Relaxed structures: LaIr3Zn2

One point defect at a time was put into LaIr3Zn2: Ir vacancy; Zn interstitial; B interstitial. The perfect cell has 36 atoms. Its lattice was held, and the atoms relaxed.

LaIr3Zn2 (P6/mmm), relaxed in PBEsol:
{"group": "P6/mmm", "cell": {"a": 5.43, "c": 4.014}, "sites": [["Ir", "3g", 0, 0.5, 0.5], ["La", "1a", 0, 0, 0], ["Zn", "2c", "1/3", "2/3", 0]]}

A neutral Ir vacancy in LaIr3Zn2 (P6/mmm), 36-atom cell, relaxed in r2SCAN:
{"group": "C2/m", "cell": {"a": 16.44, "b": 9.492, "c": 9.719, "beta": 124.32}, "sites": [["Ir", "2c", 0, 0, 0.5], ["Ir", "4e", 0.25, 0.25, 0], ["Ir", "4f", 0.25, 0.25, 0.5], ["Ir", "4i", 0.1618, 0.5, 0.4903], ["Ir", "4i", 0.1619, 0, 0], ["Ir", "8j", 0.0805, 0.2411, 0.9991], ["Ir", "8j", 0.0826, 0.2557, 0.5001], ["La", "4i", 0.0854, 0.5, 0.7509], ["La", "4i", 0.087, 0, 0.2634], ["La", "4i", 0.247, 0, 0.7501], ["Zn", "8j", 0.0814, 0.3356, 0.2417], ["Zn", "8j", 0.0833, 0.1686, 0.7487], ["Zn", "8j", 0.2499, 0.1664, 0.2508]]}

A neutral Ir vacancy in LaIr3Zn2 (P6/mmm), 36-atom cell, relaxed in PBEsol:
{"group": "C2/m", "cell": {"a": 16.29, "b": 9.405, "c": 9.691, "beta": 124.08}, "sites": [["Ir", "2c", 0, 0, 0.5], ["Ir", "4e", 0.25, 0.25, 0], ["Ir", "4f", 0.25, 0.25, 0.5], ["Ir", "4i", 0.1612, 0, 0.9995], ["Ir", "4i", 0.164, 0.5, 0.4927], ["Ir", "8j", 0.0804, 0.2424, 0.999], ["Ir", "8j", 0.0833, 0.2538, 0.4999], ["La", "4i", 0.085, 0.5, 0.7477], ["La", "4i", 0.0867, 0, 0.2627], ["La", "4i", 0.2469, 0, 0.7513], ["Zn", "8j", 0.0813, 0.3379, 0.2417], ["Zn", "8j", 0.0832, 0.169, 0.7488], ["Zn", "8j", 0.2495, 0.1666, 0.2502]]}

A neutral Zn interstitial in LaIr3Zn2 (P6/mmm), 36-atom cell, relaxed in r2SCAN:
{"group": "C2", "cell": {"a": 16.44, "b": 9.492, "c": 9.719, "beta": 124.32}, "sites": [["Ir", "2a", 0, 0.9187, 0], ["Ir", "2b", 0, 0.4187, 0.5], ["Ir", "4c", 0.0786, 0.6561, 0.9985], ["Ir", "4c", 0.0787, 0.1812, 0.9985], ["Ir", "4c", 0.0827, 0.6769, 0.5064], ["Ir", "4c", 0.0827, 0.1605, 0.5064], ["Ir", "4c", 0.1588, 0.4187, 0.0015], ["Ir", "4c", 0.159, 0.9187, 0.4936], ["Ir", "4c", 0.25, 0.6688, 0], ["Ir", "4c", 0.25, 0.6687, 0.5], ["La", "4c", 0.0813, 0.9187, 0.7438], ["La", "4c", 0.12, 0.4187, 0.3601], ["La", "4c", 0.2297, 0.9187, 0.1891], ["Zn", "2a", 0, 0.4186, 0], ["Zn", "4c", 0.0823, 0.2535, 0.7509], ["Zn", "4c", 0.0824, 0.5839, 0.7509], ["Zn", "4c", 0.0831, 0.7494, 0.2491], ["Zn", "4c", 0.0831, 0.0881, 0.2491], ["Zn", "4c", 0.2483, 0.5842, 0.2491], ["Zn", "4c", 0.2483, 0.2532, 0.2491]]}

A neutral Zn interstitial in LaIr3Zn2 (P6/mmm), 36-atom cell, relaxed in PBEsol:
{"group": "C2", "cell": {"a": 16.29, "b": 9.405, "c": 9.691, "beta": 124.08}, "sites": [["Ir", "2a", 0, 0.5854, 0], ["Ir", "2b", 0, 0.0854, 0.5], ["Ir", "4c", 0.0794, 0.3457, 0.4987], ["Ir", "4c", 0.0795, 0.8251, 0.4987], ["Ir", "4c", 0.083, 0.3276, 0.0067], ["Ir", "4c", 0.083, 0.8431, 0.0067], ["Ir", "4c", 0.1593, 0.0854, 0.9933], ["Ir", "4c", 0.1602, 0.5854, 0.5013], ["Ir", "4c", 0.25, 0.3353, 0.5], ["Ir", "4c", 0.25, 0.3354, 0], ["La", "4c", 0.0815, 0.0854, 0.2445], ["La", "4c", 0.1192, 0.5854, 0.8575], ["La", "4c", 0.2312, 0.0854, 0.6937], ["Zn", "2b", 0, 0.5855, 0.5], ["Zn", "4c", 0.082, 0.7505, 0.2507], ["Zn", "4c", 0.082, 0.4203, 0.2507], ["Zn", "4c", 0.0831, 0.2552, 0.7493], ["Zn", "4c", 0.0831, 0.9156, 0.7493], ["Zn", "4c", 0.2482, 0.7504, 0.7493], ["Zn", "4c", 0.2482, 0.4203, 0.7493]]}

A neutral B interstitial in LaIr3Zn2 (P6/mmm), 36-atom cell, relaxed in r2SCAN:
37
Lattice="8.2202 4.746 0 0 -9.4919 0 2.7401 4.746 -8.0261" pbc="T T T"
La 10.949 0.019 -8.012
Zn 2.751 1.559 -7.98
Zn 5.495 3.143 -7.98
Zn 5.517 6.282 -7.972
Zn 8.242 7.855 -7.972
Zn 2.784 -1.58 -7.94
Zn 8.197 1.545 -7.94
La 8.244 4.705 -7.686
Ir 4.172 -2.438 -5.96
Ir 6.776 -2.244 -5.951
Ir 8.246 -0.086 -5.96
Ir 3.144 0.008 -5.967
B 4.949 0.92 -5.966
Ir 6.641 2.028 -5.967
Ir 9.484 2.556 -5.961
Ir 3.945 2.659 -5.992
Ir 5.67 4.736 -5.961
Ir 9.504 6.95 -5.961
La 2.697 -4.67 -4.245
Zn 2.785 -1.564 -3.988
Zn 2.759 1.575 -3.967
Zn 8.182 1.552 -3.988
Zn 5.477 3.144 -3.967
Zn 5.517 -3.206 -3.937
Zn 8.238 -1.635 -3.937
La 8.243 4.707 -3.943
La 5.535 -0.095 -3.408
Ir 1.363 -7.204 -1.956
Ir 5.557 -4.782 -1.956
Ir 1.37 -2.373 -2.014
Ir 4.12 -2.407 -1.953
Ir 8.244 -0.026 -1.953
Ir 4.158 2.29 -1.952
Ir 6.913 -2.481 -1.889
Ir 2.684 -0.029 -1.946
Ir 6.903 2.408 -1.946
La 2.792 -4.836 -0.5

A neutral B interstitial in LaIr3Zn2 (P6/mmm), 36-atom cell, relaxed in PBEsol:
37
Lattice="8.1449 4.7025 0 0 -9.405 0 2.715 4.7025 -8.0273" pbc="T T T"
La 2.702 -4.68 -7.983
Zn 2.729 1.55 -7.976
Zn 5.439 3.114 -7.976
Zn 5.459 6.234 -7.971
Zn 8.162 7.794 -7.971
Zn 2.754 -1.564 -7.944
Zn 8.123 1.536 -7.944
La 8.165 4.668 -7.757
Ir 4.076 -2.484 -5.962
Ir 6.72 -2.234 -5.955
Ir 8.258 -0.07 -5.962
Ir 3.091 0.001 -5.969
B 4.918 0.886 -5.983
Ir 6.599 2.026 -5.969
Ir 3.914 2.626 -5.984
Ir 9.385 2.554 -5.961
Ir 5.646 4.696 -5.959
Ir 9.399 6.863 -5.959
La 2.681 -4.643 -4.201
Zn 2.753 -1.553 -3.986
Zn 8.113 1.542 -3.986
Zn 2.734 1.556 -3.967
Zn 5.43 3.113 -3.967
Zn 5.461 -3.166 -3.942
Zn 8.156 -1.61 -3.942
La 8.164 4.669 -3.918
La 5.481 -0.089 -3.452
Ir 1.354 -7.123 -1.958
Ir 5.492 -4.734 -1.958
Ir 1.362 -2.359 -2.006
Ir 4.092 -2.363 -1.952
Ir 8.146 -0.023 -1.952
Ir 4.128 2.255 -1.951
Ir 6.846 -2.453 -1.894
Ir 2.655 -0.027 -1.943
Ir 6.841 2.39 -1.943
La 2.764 -4.787 -0.493
